Relaxed structures: Lu2FeAl3

One point defect at a time was put into Lu2FeAl3: Al vacancy; Fe vacancy; Lu vacancy. The perfect cell has 24 atoms. Its lattice was held, and the atoms relaxed.

Lu2FeAl3 (R-3m), spin-polarized, relaxed in PBE (VASP):
{"group": "R-3m", "cell": {"a": 5.442, "c": 12.881}, "sites": [["Al", "9d", 0, 0.5, 0.5], ["Fe", "3a", 0, 0, 0], ["Lu", "6c", 0, 0, 0.3734]]}

A neutral Al vacancy in Lu2FeAl3 (R-3m), 24-atom cell, spin-polarized, relaxed in PBE (VASP):
{"group": "C2/m", "cell": {"a": 10.641, "b": 10.884, "c": 7.611, "beta": 91.85}, "sites": [["Al", "2b", 0, 0.5, 0], ["Al", "4f", 0.25, 0.25, 0.5], ["Al", "8j", 0.1245, 0.1227, 0.756], ["Al", "8j", 0.1257, 0.3751, 0.749], ["Fe", "4h", 0, 0.2456, 0.5], ["Fe", "4i", 0.2408, 0.5, 0.011], ["Lu", "4i", 0.1221, 0.5, 0.374], ["Lu", "4i", 0.1224, 0, 0.3735], ["Lu", "8j", 0.128, 0.2529, 0.1259]]}

A neutral Fe vacancy in Lu2FeAl3 (R-3m), 24-atom cell, spin-polarized, relaxed in PBE (VASP):
{"group": "R-3m", "cell": {"a": 10.884, "c": 12.881}, "sites": [["Al", "18g", 0, 0.2512, 0.5], ["Al", "18h", 0.084, 0.168, 0.1704], ["Fe", "9e", 0, 0.5, 0], ["Lu", "6c", 0, 0, 0.3747], ["Lu", "18h", 0.0059, 0.5029, 0.3744]]}

A neutral Lu vacancy in Lu2FeAl3 (R-3m), 24-atom cell, spin-polarized, relaxed in PBE (VASP):
{"group": "R3m", "cell": {"a": 10.884, "c": 12.881}, "sites": [["Al", "9b", 0.0826, 0.1652, 0.1643], ["Al", "9b", 0.1678, 0.0839, 0.8365], ["Al", "18c", 0.0815, 0.4129, 0.1663], ["Fe", "3a", 0, 0, 0.0016], ["Fe", "9b", 0.0156, 0.5078, 0.9999], ["Lu", "3a", 0, 0, 0.3841], ["Lu", "9b", 0.0213, 0.5106, 0.3694], ["Lu", "9b", 0.1671, 0.3342, 0.9599]]}
